Relaxed structures: AuGaS2

Sheets with different numbers of (0001) layers were taken from layered AuGaS2, stacked as in the bulk. Indices refer to the conventional cell of the ordered crystal (R3m). Each sheet stands free in vacuum, and its atoms and in-plane lattice relaxed.

AuGaS2 (R3m), relaxed in PBE+D3(BJ) (GPAW):
{"group": "R3m", "cell": {"a": 4.048, "c": 18.771}, "sites": [["Au", "3a", 0, 0, 0.5153], ["Ga", "3a", 0, 0, 0.9939], ["S", "3a", 0, 0, 0.3683], ["S", "3a", 0, 0, 0.8724]]}

A sheet of AuGaS2 (R3m), 1 layer, unstable to distortion according to a learned potential, relaxed in PBE+D3(BJ) (GPAW):
4
Lattice="4.0539 0 0 -2.0269 3.5108 0 0 0 16.4204" pbc="T T F"
S 2.027 1.17 6.531
Ga 0 0 7.307
S 0 0 9.636
Au 0 2.341 9.837

A sheet of AuGaS2 (R3m), 2 layers, relaxed in PBE+D3(BJ) (GPAW):
8
Lattice="4.0515 0 0 -2.0257 3.5087 0 0 0 22.9646" pbc="T T F"
S 2.026 1.17 6.635
Ga 0 0 7.406
S 0 0 9.707
Au 0 2.339 10.129
S 0 2.339 12.947
Ga 2.026 1.17 13.707
S 2.026 1.17 16.038
Au 0 0 16.23

A sheet of AuGaS2 (R3m), 4 layers, relaxed in PBE+D3(BJ) (GPAW):
16
Lattice="4.0496 0 0 -2.0248 3.507 0 0 0 36.0529" pbc="T T F"
S 2.025 1.169 6.891
Ga 0 0 7.664
S 0 0 9.963
Au 0 2.338 10.4
S 0 2.338 13.203
Ga 2.025 1.169 13.972
S 2.025 1.169 16.256
Au 0 0 16.697
S 0 0 19.468
Ga 0 2.338 20.238
S 0 2.338 22.523
Au 2.025 1.169 22.953
S 2.025 1.169 25.733
Ga 0 0 26.498
S 0 0 28.828
Au 0 2.338 29.018
